Computed properties of Be6ZnS2Se5 (R3m)

This crystal was modelled from Cd6ZnS2Se5 (R3m; itself made from CdSe by substitution) by replacing Cd by Be.

The geometry is from r2SCAN (our DFT code, 500 eV cutoff) under symmetry constraints. Values from the hybrid HSE06 (our DFT code) and PBEsol (our DFT code) follow a separate relaxation.

Computing times, on virtual CPUs of a shared AMD EPYC server
Method | k-points | One run
r2SCAN (our DFT code) | 8×8×8 | 3.1 min on 1 CPU
PBEsol (our DFT code) | 8×8×8 | 1.9 min on 1 CPU
MS-PBEl (VASP) | 8×8×8 | not given
r2SCAN+SOC (our DFT code) | 8×8×8 | 3.3 min on 4 CPUs
PBE0 (our DFT code) | 4×4×4 | 1.8 min on 2 CPUs
HSE06 (our DFT code) | 4×4×4 | 98 s on 2 CPUs
One run is the wall time to compute the 14-atom cell from scratch, at fixed geometry with those k-points, plus any analysis of its bands, orbitals and charges, which differs between methods. Semilocal runs correct the energies, forces and stresses of PBE0 (our DFT code) and HSE06 (our DFT code) for a coarse k-mesh, and a single run's time leaves them out.

The formation energy's elemental references include the S8 molecule. The HSE06 k-mesh is coarse, which can put its gap about 0.1 eV off.

Property | Method and value
Band gap (eV) | r2SCAN gives 2.25, HSE06 gives 2.63, PBEsol gives 1.59
Formation energy (eV/atom) | r2SCAN gives −0.968, HSE06 gives −0.955, PBEsol gives −0.830
Volume per atom (Å³) | r2SCAN gives 17.15, HSE06 gives 17.06, PBEsol gives 16.82
Bulk modulus (GPa) | PBEsol gives 81
Harmonic-mean electron mass (m_e) | r2SCAN gives 0.364, HSE06 gives 0.353, PBEsol gives 0.360
Harmonic-mean hole mass (m_e) | r2SCAN gives 0.49, HSE06 gives 0.47, PBEsol gives 0.46

In r2SCAN the gap is indirect; the valence edge is mainly Se p. PBE0 typically makes a semiconductor's gap 0.5 eV too wide. The hybrid PBE0 in our DFT code disagrees on the band gap, giving 3.33 eV.

At 0 K, r2SCAN finds no imaginary vibration at the zone centre.

Trigonal, R3m (No. 160, hexagonal axes), with a = 3.642 Å, c = 62.701 Å
S 3a (0, 0, 0.3906), 3a (0, 0, 0.2516)
Zn 3a (0, 0, 0.1415)
Se 3a (0, 0, 0.6781), 3a (0, 0, 0.1029), 3a (0, 0, 0.8251), 3a (0, 0, 0.5390), 3a (0, 0, 0.9639)
Be 3a (0, 0, 0.9994), 3a (0, 0, 0.7137), 3a (0, 0, 0.4241), 3a (0, 0, 0.8604), 3a (0, 0, 0.5747), 3a (0, 0, 0.2851)